Relaxed structures: Ba2Y2O5

A uniaxial stress strained Ba2Y2O5 along [100]. Positive strain is tensile. Indices refer to the conventional cell of the ordered crystal (C2/m). The atoms and the rest of the lattice relaxed, so that the only stress is the imposed one.

Ba2Y2O5 (C2/m), relaxed in BEEF-vdW (VASP):
{"group": "C2/m", "cell": {"a": 12.513, "b": 4.329, "c": 7.153, "beta": 123.82}, "sites": [["Ba", "4i", 0.1294, 0.5, 0.9793], ["O", "2a", 0, 0, 0], ["O", "4i", 0.1141, 0, 0.7271], ["O", "4i", 0.1555, 0.5, 0.3829], ["Y", "4i", 0.1129, 0, 0.415]]}

Ba2Y2O5 (C2/m), -1.5% uniaxial strain along [100], relaxed in r2SCAN (our DFT code):
{"group": "C2/m", "cell": {"a": 12.162, "b": 4.32, "c": 7.077, "beta": 123.3}, "sites": [["Ba", "4i", 0.1297, 0.5, 0.9771], ["O", "2a", 0, 0, 0], ["O", "4i", 0.1135, 0, 0.7255], ["O", "4i", 0.1547, 0.5, 0.3796], ["Y", "4i", 0.1126, 0, 0.4124]]}

Ba2Y2O5 (C2/m), -1.5% uniaxial strain along [100], relaxed in PBEsol (our DFT code):
{"group": "C2/m", "cell": {"a": 12.06, "b": 4.272, "c": 7.032, "beta": 123.2}, "sites": [["Ba", "4i", 0.1302, 0.5, 0.9791], ["O", "2a", 0, 0, 0], ["O", "4i", 0.1134, 0, 0.7261], ["O", "4i", 0.155, 0.5, 0.377], ["Y", "4i", 0.1124, 0, 0.4122]]}

Ba2Y2O5 (C2/m), -1.5% uniaxial strain along [100], relaxed in BEEF-vdW (VASP):
{"group": "C2/m", "cell": {"a": 12.325, "b": 4.351, "c": 7.15, "beta": 123.45}, "sites": [["Ba", "4i", 0.1293, 0.5, 0.978], ["O", "2a", 0, 0, 0], ["O", "4i", 0.1141, 0, 0.7262], ["O", "4i", 0.1544, 0.5, 0.3814], ["Y", "4i", 0.113, 0, 0.4143]]}

Ba2Y2O5 (C2/m), -3% uniaxial strain along [100], relaxed in r2SCAN (our DFT code):
{"group": "C2/m", "cell": {"a": 11.977, "b": 4.346, "c": 7.061, "beta": 122.84}, "sites": [["Ba", "4i", 0.1296, 0.5, 0.9746], ["O", "2a", 0, 0, 0], ["O", "4i", 0.1138, 0, 0.7247], ["O", "4i", 0.1534, 0.5, 0.3783], ["Y", "4i", 0.1129, 0, 0.4115]]}

Ba2Y2O5 (C2/m), -3% uniaxial strain along [100], relaxed in PBEsol (our DFT code):
{"group": "C2/m", "cell": {"a": 11.876, "b": 4.296, "c": 7.02, "beta": 122.75}, "sites": [["Ba", "4i", 0.1302, 0.5, 0.9771], ["O", "2a", 0, 0, 0], ["O", "4i", 0.1137, 0, 0.7252], ["O", "4i", 0.1537, 0.5, 0.3756], ["Y", "4i", 0.1126, 0, 0.4113]]}

Ba2Y2O5 (C2/m), -3% uniaxial strain along [100], relaxed in BEEF-vdW (VASP):
{"group": "C2/m", "cell": {"a": 12.138, "b": 4.374, "c": 7.141, "beta": 123.04}, "sites": [["Ba", "4i", 0.1293, 0.5, 0.9761], ["O", "2a", 0, 0, 0], ["O", "4i", 0.1143, 0, 0.7252], ["O", "4i", 0.1532, 0.5, 0.38], ["Y", "4i", 0.1132, 0, 0.4135]]}

Ba2Y2O5 (C2/m), -4.5% uniaxial strain along [100], relaxed in r2SCAN (our DFT code):
{"group": "C2/m", "cell": {"a": 11.792, "b": 4.374, "c": 7.041, "beta": 122.36}, "sites": [["Ba", "4i", 0.1294, 0.5, 0.9717], ["O", "2a", 0, 0, 0], ["O", "4i", 0.1142, 0, 0.7238], ["O", "4i", 0.1521, 0.5, 0.3772], ["Y", "4i", 0.1133, 0, 0.4103]]}

Ba2Y2O5 (C2/m), -4.5% uniaxial strain along [100], relaxed in PBEsol (our DFT code):
{"group": "C2/m", "cell": {"a": 11.692, "b": 4.322, "c": 7.001, "beta": 122.25}, "sites": [["Ba", "4i", 0.1301, 0.5, 0.9746], ["O", "2a", 0, 0, 0], ["O", "4i", 0.1141, 0, 0.7243], ["O", "4i", 0.1523, 0.5, 0.3744], ["Y", "4i", 0.113, 0, 0.4101]]}

Ba2Y2O5 (C2/m), -4.5% uniaxial strain along [100], relaxed in BEEF-vdW (VASP):
{"group": "C2/m", "cell": {"a": 11.95, "b": 4.403, "c": 7.122, "beta": 122.59}, "sites": [["Ba", "4i", 0.1291, 0.5, 0.9732], ["O", "2a", 0, 0, 0], ["O", "4i", 0.1146, 0, 0.7244], ["O", "4i", 0.1519, 0.5, 0.379], ["Y", "4i", 0.1135, 0, 0.4125]]}

Ba2Y2O5 (C2/m), -4.5% uniaxial strain along [100], other dimensions held, relaxed in r2SCAN (our DFT code):
{"group": "C2/m", "cell": {"a": 11.792, "b": 4.3, "c": 6.986, "beta": 122.51}, "sites": [["Ba", "4i", 0.1301, 0.5, 0.9729], ["O", "2a", 0, 0, 0], ["O", "4i", 0.114, 0, 0.7246], ["O", "4i", 0.153, 0.5, 0.3767], ["Y", "4i", 0.1129, 0, 0.4101]]}

Ba2Y2O5 (C2/m), -4.5% uniaxial strain along [100], other dimensions held, relaxed in PBEsol (our DFT code):
{"group": "C2/m", "cell": {"a": 11.692, "b": 4.251, "c": 6.944, "beta": 122.43}, "sites": [["Ba", "4i", 0.1306, 0.5, 0.9751], ["O", "2a", 0, 0, 0], ["O", "4i", 0.1139, 0, 0.7251], ["O", "4i", 0.1533, 0.5, 0.3739], ["Y", "4i", 0.1126, 0, 0.4099]]}

Ba2Y2O5 (C2/m), -4.5% uniaxial strain along [100], other dimensions held, relaxed in BEEF-vdW (VASP):
{"group": "C2/m", "cell": {"a": 11.95, "b": 4.329, "c": 7.056, "beta": 122.61}, "sites": [["Ba", "4i", 0.1297, 0.5, 0.9741], ["O", "2a", 0, 0, 0], ["O", "4i", 0.1144, 0, 0.7253], ["O", "4i", 0.1528, 0.5, 0.3786], ["Y", "4i", 0.1131, 0, 0.412]]}
